Computed properties of Sc6CdHg (P-6m2)

Sc6CdHg was built from Sc3Hg (P63/mmc) by making a 1 + 1 superlattice of Hg and Cd (0001) planes.

How was it computed?
We optimised the atoms and lattice with plane-wave PBE in Quantum ESPRESSO, keeping the symmetry. We then ran r2SCAN (VASP) on the result. For comparison we relaxed it with the machine-learned potential PET-MAD-S 1.6 and PBEsol (VASP).

Computing times, on virtual CPUs of a shared server
Method | k-points | One run
PBE (Quantum ESPRESSO) | 7×6×6 | 2.2 min on 4 CPUs
PBEsol (VASP) | 7×6×6 | not given
r2SCAN (VASP) | 7×6×6 | not given
PET-MAD-S 1.6 | n/a | under 1 s on 1 CPU
One run is the wall time to compute the 8-atom cell from scratch, at fixed geometry with those k-points, plus any analysis of its bands, orbitals and charges, which differs between methods.

A machine-learned potential finds that this structure, once disturbed, distorts and gains at least 11 meV per atom. The density of states is a broadened average over interpolated bands, and can be 20% or more from the value at the Fermi level itself. The orbitals' densities at the program's own Fermi level add up to more than the PBE density of states. Two such values in three are over 10% too low, and some by half.

Where are the atoms?
data_Sc6CdHg
_symmetry_space_group_name_H-M 'P-6m2'
_symmetry_Int_Tables_number 187
_cell_length_a 6.384
_cell_length_b 6.384
_cell_length_c 5.17
_cell_angle_alpha 90
_cell_angle_beta 90
_cell_angle_gamma 120
loop_
_atom_site_label
_atom_site_fract_x
_atom_site_fract_y
_atom_site_fract_z
Sc1 0.1695 0.3389 0
Sc2 0.339 0.1695 0.5
Cd1 0.3333 0.6667 0.5
Hg1 0.6667 0.3333 0

What does the calculation predict?
Property | Method and value
Formation energy (eV/atom) | PBE gives −0.178, PET-MAD-S 1.6 gives −0.219
Volume per atom (Å³) | PBE gives 22.81, PET-MAD-S 1.6 gives 22.33, PBEsol gives 21.80
Bulk modulus (GPa) | PET-MAD-S 1.6 gives 58
Density of states within 0.4 eV of E_F (states/eV per atom) | PBE gives 1.40, r2SCAN gives 1.17, PBEsol gives 1.35

It has no band gap in PBE, and the states at the Fermi level are mainly Sc d.

What is known of its stability?
At 0 K, PET-MAD-S 1.6 finds a vibration that is very soft or unstable.